Hexagonal WHfTe4 from first principles

WHfTe4 was built from WReS4 (P-6m2; itself made from WS2 by substitution) by replacing S by Te, then replacing Re by Hf.

How was it computed?
VASP relaxed the cell in rev-vdW-DF2, with PBE PAW potentials (Te, Hf_pv, W_sv), a 450 eV cutoff, Gaussian smearing of 0.1 eV.

Computing times, on virtual CPUs of a shared server
Method | k-points | One run
rev-vdW-DF2 (VASP) | 12×12×3 | 3.6 min on 1 CPU
One run is the wall time to compute the 6-atom cell from scratch, at fixed geometry with those k-points, plus any analysis of its bands, orbitals and charges, which differs between methods.

The density of states is a broadened average over interpolated bands, and can be 20% or more from the value at the Fermi level itself.

What does the calculation predict?
Method | Formation energy (eV/atom) | Volume per atom (Å³) | Density of states at E_F (states/eV per atom)
rev-vdW-DF2 | −0.323 | 27.54 | 0.30

It has no band gap in rev-vdW-DF2, and the states at the Fermi level are mainly Te p and Hf d.

Where are the atoms?
The crystal is hexagonal (P-6m2). Its primitive cell in POSCAR format:
WHfTe4
1.0
3.6848 0 0
-1.8424 3.1911 0
0 0 14.0516
Te W Hf
4 1 1
Direct
0 0 0.3743
0.3333 0.6667 0.8635
0 0 0.6257
0.3333 0.6667 0.1365
0.3333 0.6667 0.5
0 0 0